Relaxed structures: TiSn2Se6

Sheets with different numbers of layers were taken from layered TiSn2Se6, stacked as in the bulk. Each sheet stands free in vacuum, and its atoms and in-plane lattice relaxed.

TiSn2Se6 (C2/m), relaxed in PBE+D3(BJ) (VASP):
{"group": "C2/m", "cell": {"a": 13.281, "b": 3.74, "c": 8.921, "beta": 102.38}, "sites": [["Se", "4i", 0.016, 0, 0.2942], ["Se", "4i", 0.137, 0.5, 0.0143], ["Se", "4i", 0.1838, 0.5, 0.6438], ["Sn", "4i", 0.1666, 0.5, 0.3281], ["Ti", "2a", 0, 0, 0]]}
